Crystal record: MgCd2Hg2O5 (C2/m)

This crystal was derived from MgCd4O5 (I4/m) by replacing 50% of the Cd by Hg in an ordered pattern.

Structure relaxed by r2SCAN in the program VASP. Relaxed separately: PBEsol (VASP), the machine-learned potential MACE-MPA-0 and optPBE-vdW (VASP).

Computing times, on virtual CPUs of a shared Intel Xeon server
Method | k-points | One run
r2SCAN (VASP) | 8×8×8 | not given
r2SCAN (GPAW) | 8×8×8 | 24 min on 8 CPUs
PBEsol (VASP) | 8×8×8 | not given
optPBE-vdW (VASP) | 8×8×8 | not given
HSE06 (VASP) | 5×5×5 | not given
MACE-MPA-0 | n/a | under 1 s on 1 CPU
One run is the wall time to compute the 10-atom cell from scratch, at fixed geometry with those k-points, plus any analysis of its bands, orbitals and charges, which differs between methods.

A machine-learned potential finds that this structure, once disturbed, distorts and gains at least 27 meV per atom. optPBE-vdW is a nonlocal van der Waals functional whose exchange was fitted to molecular dimers. The density of states is a broadened average over interpolated bands, and can be 20% or more from the value at the Fermi level itself.

The crystal is monoclinic (C2/m). Its primitive cell in extended XYZ format, in Å:
10
Lattice="-3.9195 -2.3218 3.6674 3.9195 -2.3218 -3.6674 3.8436 2.3218 3.5926" pbc="T T T"
O 0 -2.322 0
O 5.769 0 0.54
O -1.925 -2.322 3.052
O 0.534 0 2.105
O 3.309 -2.322 1.488
Mg 0 0 0
Hg 3.086 0 1.405
Hg 0.758 -2.322 2.188
Cd 1.558 0 4.315
Cd 2.286 -2.322 -0.723

At 0 K, MACE-MPA-0 finds it unstable, with imaginary vibration in a supercell of 80 atoms (down to 182i cm⁻¹).

Property | Method and value
Formation energy (eV/atom) | r2SCAN gives −1.161, PBEsol gives −1.050, MACE-MPA-0 gives −1.097, optPBE-vdW gives −1.132
Volume per atom (Å³) | r2SCAN gives 13.08, PBEsol gives 12.95, MACE-MPA-0 gives 13.64, optPBE-vdW gives 13.66
Bulk modulus (GPa) | MACE-MPA-0 gives 105
Density of states within 0.4 eV of E_F (states/eV per atom) | r2SCAN gives 0.11, PBEsol gives 0.12, optPBE-vdW gives 0.13

It has no band gap in r2SCAN, and the states at the Fermi level are mainly O p and Hg d.